Relaxed structures: Sc2TeSe

In Sc2TeSe, one Te atom in 7 was replaced by P, S or I. All runs used one cell of 28 atoms, in which the atoms and the lattice relaxed.

P substituting for Te in Sc2TeSe (R3m), 1 in 7, relaxed in r2SCAN:
{"group": "R3", "cell": {"a": 10.274, "c": 20.498}, "sites": [["P", "3a", 0, 0, 0.9969], ["Sc", "3a", 0, 0, 0.5692], ["Sc", "3a", 0, 0, 0.7594], ["Sc", "9b", 0.0436, 0.2337, 0.4262], ["Sc", "9b", 0.049, 0.2399, 0.2372], ["Sc", "9b", 0.1553, 0.7107, 0.7532], ["Sc", "9b", 0.1603, 0.7116, 0.5782], ["Se", "3a", 0, 0, 0.1688], ["Se", "9b", 0.0502, 0.24, 0.8333], ["Se", "9b", 0.1318, 0.7071, 0.1692], ["Te", "9b", 0.0458, 0.238, 0.6639], ["Te", "9b", 0.1441, 0.7156, 0.9971]]}

P substituting for Te in Sc2TeSe (R3m), 1 in 7, relaxed in PBEsol:
{"group": "R3", "cell": {"a": 10.121, "c": 20.292}, "sites": [["P", "3a", 0, 0, 0.9975], ["Sc", "3a", 0, 0, 0.5693], ["Sc", "3a", 0, 0, 0.7594], ["Sc", "9b", 0.0445, 0.2345, 0.4266], ["Sc", "9b", 0.0488, 0.2394, 0.2373], ["Sc", "9b", 0.1539, 0.7112, 0.7539], ["Sc", "9b", 0.1597, 0.7122, 0.5776], ["Se", "3a", 0, 0, 0.1681], ["Se", "9b", 0.0508, 0.2404, 0.8327], ["Se", "9b", 0.1321, 0.7076, 0.1686], ["Te", "9b", 0.0457, 0.2378, 0.6642], ["Te", "9b", 0.1441, 0.7155, 0.9975]]}

P substituting for Te in Sc2TeSe (R3m), 1 in 7, relaxed in HSE06:
{"group": "R3", "cell": {"a": 10.228, "c": 20.402}, "sites": [["P", "3a", 0, 0, 0.003], ["Sc", "3a", 0, 0, 0.2405], ["Sc", "3a", 0, 0, 0.4312], ["Sc", "9b", 0.0442, 0.8217, 0.9132], ["Sc", "9b", 0.0453, 0.8271, 0.0887], ["Sc", "9b", 0.1423, 0.4267, 0.4298], ["Sc", "9b", 0.1434, 0.433, 0.2402], ["Se", "3a", 0, 0, 0.8311], ["Se", "9b", 0.0401, 0.798, 0.4974], ["Se", "9b", 0.1436, 0.4265, 0.8335], ["Te", "9b", 0.0488, 0.8108, 0.6695], ["Te", "9b", 0.1412, 0.4289, 0.0026]]}

S substituting for Te in Sc2TeSe (R3m), 1 in 7, relaxed in r2SCAN:
{"group": "R3", "cell": {"a": 10.254, "c": 20.508}, "sites": [["S", "3a", 0, 0, 0.9946], ["Sc", "3a", 0, 0, 0.5695], ["Sc", "3a", 0, 0, 0.7599], ["Sc", "9b", 0.044, 0.2345, 0.4265], ["Sc", "9b", 0.0484, 0.2387, 0.2371], ["Sc", "9b", 0.1512, 0.7117, 0.7553], ["Sc", "9b", 0.1577, 0.7122, 0.5765], ["Se", "3a", 0, 0, 0.1672], ["Se", "9b", 0.0499, 0.24, 0.8335], ["Se", "9b", 0.1329, 0.7077, 0.1694], ["Te", "9b", 0.0469, 0.2392, 0.6639], ["Te", "9b", 0.1437, 0.7162, 0.9972]]}

S substituting for Te in Sc2TeSe (R3m), 1 in 7, relaxed in PBEsol:
{"group": "R3", "cell": {"a": 10.102, "c": 20.298}, "sites": [["S", "3a", 0, 0, 0.7103], ["Sc", "3a", 0, 0, 0.2836], ["Sc", "3a", 0, 0, 0.4742], ["Sc", "9b", 0.0445, 0.2349, 0.1412], ["Sc", "9b", 0.0483, 0.2388, 0.9515], ["Sc", "9b", 0.1513, 0.7117, 0.4697], ["Sc", "9b", 0.1579, 0.7126, 0.2906], ["Se", "3a", 0, 0, 0.8814], ["Se", "9b", 0.0506, 0.2404, 0.5471], ["Se", "9b", 0.1326, 0.7079, 0.883], ["Te", "9b", 0.0465, 0.2387, 0.3785], ["Te", "9b", 0.1437, 0.7159, 0.7118]]}

S substituting for Te in Sc2TeSe (R3m), 1 in 7, relaxed in HSE06:
{"group": "R3", "cell": {"a": 10.209, "c": 20.404}, "sites": [["S", "3a", 0, 0, 0.9947], ["Sc", "3a", 0, 0, 0.5691], ["Sc", "3a", 0, 0, 0.7602], ["Sc", "9b", 0.0439, 0.2343, 0.4267], ["Sc", "9b", 0.0484, 0.2389, 0.2369], ["Sc", "9b", 0.1515, 0.7117, 0.7555], ["Sc", "9b", 0.1579, 0.7125, 0.5762], ["Se", "3a", 0, 0, 0.1676], ["Se", "9b", 0.0503, 0.2403, 0.8334], ["Se", "9b", 0.1324, 0.7074, 0.1694], ["Te", "9b", 0.0468, 0.239, 0.664], ["Te", "9b", 0.1437, 0.7161, 0.9972]]}

I substituting for Te in Sc2TeSe (R3m), 1 in 7, relaxed in r2SCAN:
{"group": "R3", "cell": {"a": 10.318, "c": 20.743}, "sites": [["I", "3a", 0, 0, 0.9957], ["Sc", "3a", 0, 0, 0.5724], ["Sc", "3a", 0, 0, 0.7596], ["Sc", "9b", 0.0473, 0.2367, 0.2382], ["Sc", "9b", 0.0497, 0.2408, 0.4259], ["Sc", "9b", 0.1351, 0.7155, 0.569], ["Sc", "9b", 0.1373, 0.7158, 0.7616], ["Se", "3a", 0, 0, 0.1655], ["Se", "9b", 0.0466, 0.2366, 0.8358], ["Se", "9b", 0.1483, 0.7177, 0.1671], ["Te", "9b", 0.0493, 0.2392, 0.664], ["Te", "9b", 0.1425, 0.7145, 0.9972]]}

I substituting for Te in Sc2TeSe (R3m), 1 in 7, relaxed in PBEsol:
{"group": "R3", "cell": {"a": 10.154, "c": 20.551}, "sites": [["I", "3a", 0, 0, 0.0034], ["Sc", "3a", 0, 0, 0.2402], ["Sc", "3a", 0, 0, 0.4279], ["Sc", "9b", 0.0485, 0.8035, 0.0972], ["Sc", "9b", 0.0488, 0.8054, 0.9053], ["Sc", "9b", 0.1422, 0.4266, 0.2406], ["Sc", "9b", 0.1435, 0.4296, 0.4286], ["Se", "3a", 0, 0, 0.8346], ["Se", "9b", 0.0501, 0.8135, 0.5], ["Se", "9b", 0.1431, 0.4297, 0.8319], ["Te", "9b", 0.0478, 0.8092, 0.6691], ["Te", "9b", 0.1434, 0.4278, 0.0023]]}

I substituting for Te in Sc2TeSe (R3m), 1 in 7, relaxed in HSE06:
{"group": "R3", "cell": {"a": 10.261, "c": 20.669}, "sites": [["I", "3a", 0, 0, 0.4326], ["Sc", "3a", 0, 0, 0.6689], ["Sc", "3a", 0, 0, 0.8564], ["Sc", "9b", 0.0489, 0.8015, 0.5264], ["Sc", "9b", 0.0492, 0.8042, 0.3336], ["Sc", "9b", 0.1423, 0.4257, 0.6691], ["Sc", "9b", 0.1442, 0.4301, 0.8572], ["Se", "3a", 0, 0, 0.2632], ["Se", "9b", 0.0512, 0.8151, 0.9283], ["Se", "9b", 0.1434, 0.4301, 0.2594], ["Te", "9b", 0.0479, 0.8093, 0.098], ["Te", "9b", 0.1434, 0.4276, 0.4312]]}
